Relaxed structures: Ti2Al

One point defect at a time was put into Ti2Al: Al vacancy; H interstitial. The perfect cell has 27 atoms. Its lattice was held, and the atoms relaxed.

Ti2Al (I4/mmm), relaxed in r2SCAN:
{"group": "I4/mmm", "cell": {"a": 3.174, "c": 9.871}, "sites": [["Al", "2a", 0, 0, 0], ["Ti", "4e", 0, 0, 0.3332]]}

Ti2Al (I4/mmm), relaxed in PBEsol:
{"group": "I4/mmm", "cell": {"a": 3.158, "c": 9.784}, "sites": [["Al", "2a", 0, 0, 0], ["Ti", "4e", 0, 0, 0.3326]]}

A neutral Al vacancy in Ti2Al (I4/mmm), 27-atom cell, relaxed in r2SCAN:
{"group": "I4/mmm", "cell": {"a": 9.523, "c": 9.871}, "sites": [["Al", "8h", 0.1777, 0.1777, 0.5], ["Al", "8i", 0, 0.3383, 0], ["Ti", "4e", 0, 0, 0.3507], ["Ti", "16m", 0.1532, 0.1532, 0.1621], ["Ti", "16n", 0, 0.3284, 0.3307]]}

A neutral Al vacancy in Ti2Al (I4/mmm), 27-atom cell, relaxed in PBEsol:
{"group": "I4/mmm", "cell": {"a": 9.475, "c": 9.784}, "sites": [["Al", "8h", 0.1781, 0.1781, 0.5], ["Al", "8i", 0, 0.3403, 0], ["Ti", "4e", 0, 0, 0.3512], ["Ti", "16m", 0.152, 0.152, 0.1616], ["Ti", "16n", 0, 0.3273, 0.3296]]}

A neutral H interstitial in Ti2Al (I4/mmm), 27-atom cell, relaxed in r2SCAN:
{"group": "I-4m2", "cell": {"a": 9.523, "c": 9.871}, "sites": [["Al", "2d", 0, 0.5, 0.75], ["Al", "8h", 0.1743, 0.3257, 0.25], ["Al", "8i", 0, 0.1774, 0.7284], ["H", "2b", 0, 0, 0.5], ["Ti", "4f", 0, 0.5, 0.095], ["Ti", "8i", 0, 0.1534, 0.0963], ["Ti", "8i", 0, 0.1766, 0.4183], ["Ti", "16j", 0.1541, 0.326, 0.9243]]}

A neutral H interstitial in Ti2Al (I4/mmm), 27-atom cell, relaxed in PBEsol:
{"group": "I-4m2", "cell": {"a": 9.475, "c": 9.784}, "sites": [["Al", "2d", 0, 0.5, 0.75], ["Al", "8h", 0.1763, 0.3237, 0.25], ["Al", "8i", 0, 0.1809, 0.723], ["H", "2b", 0, 0, 0.5], ["Ti", "4f", 0, 0.5, 0.0976], ["Ti", "8i", 0, 0.1492, 0.0994], ["Ti", "8i", 0, 0.1774, 0.4194], ["Ti", "16j", 0.1505, 0.3238, 0.9275]]}
